CuFeGe2O6 (C222)

The starting structure is that of LiAlSi2O6 (C222), with Al replaced by Fe, Li replaced by Cu, and Si replaced by Ge.

Method
VASP relaxed the atoms and the lattice in PBE+U, with PBE PAW potentials (O, Fe_pv, Cu, Ge_d), a 520 eV cutoff, Gaussian smearing of 0.05 eV, U = 5.3 eV on Fe d and 5×5×4 k-points along the computed cell's own vectors. r2SCAN was run once at that geometry, with no U, from the same starting spins. The spins are collinear and spin–orbit coupling is left out, so no moment has an orbital part. An atom's moment is the part within a sphere round it, so the atoms' moments needn't add up to the cell's. In a test, such moments on V to Ni lay typically 0.2 to 0.4 μB from measured ordered moments. In a test, a search of spin orders like the one below ended with antiparallel spins for three in four known antiferromagnets, and with parallel ones for seven in eight ferromagnets.

Computing times, on virtual CPUs of a shared Intel Xeon server
Method | k-points | Work | Runs | Total CPU time
PBE+U (VASP) | 5×5×4 | 1 cell of 10 atoms, relaxed | 7 | 2.3 h
r2SCAN (VASP) | 5×5×4 | 1 cell of 10 atoms, fixed geometry | 1 | 15 min
A total includes any relaxation, mostly from another method's geometry, and further runs for band edges, spin states, other properties or references, whose cells and meshes can differ.

A machine-learned potential finds that the relaxed structure, once disturbed, distorts and gains about 38 meV per atom or more. The PBE+U formation energy is against the pure elements, each relaxed by the same method but with no U on Fe. It includes the fitted corrections of Wang et al. (2021) that the Materials Project uses: −0.687 eV for each O and −2.256 eV for each Fe. In a test on known compounds, such values lay typically 0.05 eV per atom from measured enthalpies, and over 0.18 in one case of ten. It doesn't show whether the crystal is stable against other compounds.

Results
Property | Method and value
Net spin moment of the 10-atom cell | PBE+U gives 5.00 μB, r2SCAN gives 5.00 μB
Formation energy | PBE+U gives −1.670 eV/atom
Volume | PBE+U gives 16.49 Å³ per atom

In PBE+U the state given has parallel spins, and a gap at the computed k-points. Its spins started with sizes of 5 μB on Fe and 1 μB on Cu. The crystal was first relaxed from a start with parallel spins, and two other patterns of signs were then tried at that geometry. The first state is the one given. The nearest other had antiparallel spins that cancel, and lay within 1 meV per atom of Fe of it, above or below. So small a difference leaves the true order open. The relaxation kept the symmetry of the atoms and their starting spins. Any distortions of under 0.02 Å were then averaged out.

Structure
The crystal is orthorhombic, C222 (No. 21), with a = 5.618 Å, b = 9.822 Å, c = 5.975 Å. These and the sites are of the conventional cell, and the computed one has 10 atoms.

Element | Site | Position | Spin moment in PBE+U (μB) | Spin moment in r2SCAN (μB)
O | 4g | 0, 0.2187, 0 | 0.01 | 0.01
O | 8l | 0.2740, 0.1030, 0.6648 | 0.11 | 0.14
Fe | 2c | 0, 1/2, 1/2 | 4.19 | 3.98
Cu | 2d | 0, 0, 1/2 | 0.18 | 0.23
Ge | 4k | 1/4, 3/4, 0.1674 | 0.02 | 0.03